Tetragonal FeCuZn2 from first principles

FeCuZn2 was built from CoCuZn2 (Pmmm; itself made from PtZn by substitution) by replacing Co by Fe.

How was it computed?
VASP relaxed the cell in PBE, with PBE PAW potentials (Fe, Cu, Zn), a 500 eV cutoff, Gaussian smearing of 0.1 eV. That geometry also served for r2SCAN (VASP). A copy was also relaxed with the machine-learned potential MACE-MPA-0.

Computing times, on virtual CPUs of a shared server
Method | k-points | One run
PBE (VASP) | 14×14×6 | 3.9 min on 1 CPU
r2SCAN (VASP) | 14×14×6 | 6.7 min on 4 CPUs
MACE-MPA-0 | n/a | under 1 s on 1 CPU
One run is the wall time to compute the 4-atom cell from scratch, at fixed geometry with those k-points, plus any analysis of its bands, orbitals and charges, which differs between methods.

The cell's proportions changed by 34% as it relaxed. The density of states is a broadened average over interpolated bands, and can be 20% or more from the value at the Fermi level itself. The Fermi velocity is from interpolated bands, which at times puts it 10 to 20% too low. Bulk FeCuZn2 was computed with parallel spins. At its relaxed geometry under PBE, the lower of two antiparallel starts ends within 15 meV per magnetic atom, so the true order is left open.

What does the calculation predict?
Property | PBE | MACE-MPA-0 | r2SCAN
Formation energy (eV/atom) | −0.038 | −0.034 | n/a
Spin moment per atom (μB) | 0.53 | n/a | 0.64
Volume per atom (Å³) | 12.84 | 12.90 | n/a
Bulk modulus (GPa) | n/a | 124 | n/a
Density of states at E_F (states/eV per atom) | 0.50 | n/a | 0.45
Mean Fermi velocity (10⁵ m/s) | 5.0 | n/a | 5.9

It has no band gap in PBE.

What is known of its stability?
At 0 K, MACE-MPA-0 finds no imaginary vibration in a supercell of 64 atoms.

Where are the atoms?
data_FeCuZn2
_symmetry_space_group_name_H-M 'P4/mmm'
_symmetry_Int_Tables_number 123
_cell_length_a 2.61
_cell_length_b 2.61
_cell_length_c 7.539
_cell_angle_alpha 90
_cell_angle_beta 90
_cell_angle_gamma 90
loop_
_atom_site_label
_atom_site_fract_x
_atom_site_fract_y
_atom_site_fract_z
Fe1 0 0 0.5
Cu1 0 0 0
Zn1 0.5 0.5 0.2527